Relaxed structures: AuInTe2

Films of AuInTe2 with (11-20) faces were cut to different thicknesses. Each has the bulk's composition, and bare surfaces. Indices refer to the conventional cell of the ordered crystal (P3m1). The in-plane lattice was held at the bulk's, and all atoms relaxed.

AuInTe2 (P3m1), relaxed in PBE (VASP):
{"group": "P3m1", "cell": {"a": 4.627, "c": 7.555}, "sites": [["Au", "1c", "2/3", "1/3", 0.9519], ["In", "1a", 0, 0, 0.5296], ["Te", "1a", 0, 0, 0.9042], ["Te", "1c", "2/3", "1/3", 0.366]]}

The (11-20) surface of AuInTe2 (P3m1), 4.6 Å film, relaxed in PBE (VASP):
8
Lattice="7.5546 0 0 0 8.0142 0 0 0 15.3135" pbc="T T F"
Te 0.823 3.906 5.968
Te 4.781 6.904 6.644
In 3.238 4.669 7.212
Au 0.589 1.885 7.628
Au 0.589 5.892 7.686
In 3.238 0.662 8.102
Te 4.781 2.897 8.67
Te 0.823 7.913 9.346

The (11-20) surface of AuInTe2 (P3m1), 6.9 Å film, relaxed in PBE (VASP):
12
Lattice="7.5546 0 0 0 8.0142 0 0 0 17.627" pbc="T T F"
Te 0.729 3.517 6.181
Te 5.008 6.758 6.562
In 3.1 4.74 6.992
Au 0.401 5.95 7.24
Te 0.947 0.021 8.814
In 3.834 0.125 8.814
Au 0.402 3.042 8.814
Te 4.633 2.969 8.814
Au 0.401 5.95 10.387
In 3.1 4.74 10.635
Te 5.008 6.758 11.065
Te 0.729 3.517 11.446

The (11-20) surface of AuInTe2 (P3m1), 9.3 Å film, relaxed in PBE (VASP):
16
Lattice="7.5546 0 0 0 8.0142 0 0 0 19.9405" pbc="T T F"
Te 0.735 3.576 5.967
Te 4.945 6.604 6.741
In 3.036 4.575 7.141
Au 0.373 5.877 7.336
Au 0.55 3.193 8.637
Te 4.734 2.796 8.726
Te 0.816 0.023 8.801
In 3.672 0.07 8.803
Te 0.816 4.03 11.14
In 3.672 4.077 11.137
Te 4.734 6.803 11.214
Au 0.55 7.2 11.304
Au 0.373 1.87 12.604
In 3.036 0.568 12.8
Te 4.945 2.597 13.199
Te 0.735 7.584 13.974
